Computed properties of MnCoPt6Pd2Ni2 (Pm)

This crystal was derived from MnFe3PdNi (Pm; itself made from FePd by substitution) by making a 1 + 1 superlattice of Mn and Co (001) planes (on the ordered crystal's own axes), then replacing Fe by Pt.

Our DFT code relaxed the cell in PBEsol, with our DFT code's soft PAW datasets, plane waves to 420 eV, Gaussian smearing of 0.1 eV. That geometry also served for the hybrid HSE06 (our DFT code). A copy was also relaxed with the machine-learned potential MACE-MPA-0.

Computing times, on virtual CPUs of a shared AMD EPYC server
Method | k-points | One run
PBEsol (our DFT code) | 12×7×3 | 2.8 min on 2 CPUs
r2SCAN (our DFT code) | 12×7×3 | 4.1 min on 2 CPUs
OFR2 (VASP) | 12×7×3 | not given
HSE06 (our DFT code) | 11×7×3 | 3.2 min on 16 CPUs
MACE-MPA-0 | n/a | under 1 s on 1 CPU
PBEsol+DMFT (w2dynamics) | 12×8×4 | not given
One run is the wall time to compute the 12-atom cell from scratch, at fixed geometry with those k-points, plus any analysis of its bands, orbitals and charges, which differs between methods. DMFT's k-points and times are for primitive cells, which can have fewer atoms, and one run covers its bands and all the iterations of its loop.

The formation energy's elemental references include antiferromagnetic fcc Mn. HSE06 tends to make a metal's bands too wide and its moments too large, so a GGA is often nearer to measurement. Bulk MnCoPt6Pd2Ni2 was computed with parallel spins. At its relaxed geometry under PBEsol, the lower of two antiparallel starts ends within 15 meV per magnetic atom, so the true order is left open.

The crystal is monoclinic (Pm). Its primitive cell in extended XYZ format, in Å:
12
Lattice="2.7202 0 0 0 4.6326 0.0926 0 -0.0168 13.1116" pbc="T T T"
Co 1.36 2.319 0.052
Mn 1.36 2.284 6.592
Pt 0 4.569 0.17
Pt 0 4.555 6.728
Pt 0 3.078 4.41
Pt 0 3.086 10.994
Pt 0 1.601 2.135
Pt 0 1.603 8.723
Ni 1.36 3.846 2.217
Ni 1.36 3.877 8.832
Pd 1.36 0.753 4.375
Pd 1.36 0.773 10.979

Formation energy (eV/atom): PBEsol gives −0.099, MACE-MPA-0 gives −0.130
Spin moment per atom (μB): PBEsol gives 0.77, HSE06 gives 0.93
Volume per atom (Å³): PBEsol gives 13.77, MACE-MPA-0 gives 14.45
Bulk modulus (GPa): MACE-MPA-0 gives 206

It has no band gap in PBEsol, and the states at the Fermi level are mainly Pt d and Ni d. It has none in HSE06 either. Dynamical mean-field theory (PBEsol+DMFT in w2dynamics; U = 7.3 eV and J = 0.88 eV on Co d; U = 6 eV and J = 0.76 eV on Mn d; U = 8.5 eV and J = 0.93 eV on Ni d; U = 5.1 eV and J = 0.7 eV on Pd d) describes the paramagnet at 600 K. Such results depend on U and J. The paramagnet is a metal whose carriers scatter off the localised d electrons of Mn, so no mass enhancement is given. It has unscreened d moments of up to 3.8 μB.

At 0 K, MACE-MPA-0 finds no imaginary vibration in a supercell of 48 atoms.